Relaxed structures: BeCd2SSe2

In BeCd2SSe2, every Be atom was replaced by Mg, Zn, Hg or Pb. Each began in the structure of BeCd2SSe2, and the atoms and the lattice relaxed within its symmetry.

ZnCd2SSe2 (Imm2), relaxed in PBE (VASP):
{"group": "Imm2", "cell": {"a": 4.17, "b": 12.678, "c": 5.967}, "sites": [["Cd", "4d", 0, 0.1584, 0.9903], ["S", "2a", 0, 0, 0.7209], ["Se", "4d", 0, 0.3421, 0.7677], ["Zn", "2b", 0, 0.5, 0.0132]]}
